Crystal record: YScTa2O8 (P2)

YScTa2O8 was built from YTaO4 (Pc; itself made from ZrO2 by substitution) by replacing 50% of the Y by Sc in an ordered pattern.

How was it computed?
PBEsol: plane-wave DFT (Quantum ESPRESSO), gave the structure
HSE06: hybrid DFT (VASP), at the PBEsol geometry
SevenNet-0: machine-learned potential, relaxed for itself

Computing times, on virtual CPUs of a shared server
Method | k-points | One run
PBEsol (Quantum ESPRESSO) | 5×5×5 | 3.5 min on 4 CPUs
r2SCAN (VASP) | 5×5×5 | not given
HSE06 (VASP) | 3×3×3 | not given
SevenNet-0 | n/a | under 1 s on 1 CPU
One run is the wall time to compute the 12-atom cell from scratch, at fixed geometry with those k-points, plus any analysis of its bands, orbitals and charges, which differs between methods.

Where are the atoms?
The crystal is monoclinic (P2). Its primitive cell in extended XYZ format, in Å:
12
Lattice="4.9516 0 0.2553 0 5.6422 0 -0.5786 0 5.1409" pbc="T T T"
O 0.203 0.523 0.255
O -0.219 5.094 2.807
O 1.827 5.094 5.032
O 2.298 3.462 2.245
O 1.984 0.523 2.443
O 2.008 2.248 4.705
O 4.551 2.248 3.389
O 4.84 3.462 0.709
Sc 3.28 3.898 4.047
Y 3.569 1.672 1.477
Ta 0.804 1.019 3.919
Ta 1.093 4.609 1.349

What does the calculation predict?
Method | Band gap (eV) | Formation energy (eV/atom) | Volume per atom (Å³) | Bulk modulus (GPa)
PBEsol | 4.17 | −3.298 | 12.04 | n/a
HSE06 | 5.80 | n/a | n/a | n/a
SevenNet-0 | n/a | −3.260 | 12.62 | 144

In PBEsol the gap is nearly direct; the valence edge is mainly O p; the conduction edge is mainly Ta d.

What is known of its stability?
At 0 K, local-orbital LDA in the program SIESTA finds no imaginary vibration at the zone centre. Its PBEsol energy of mixing from YTaO4 and ScTaO4 in the P2/c structure is +22 meV/atom.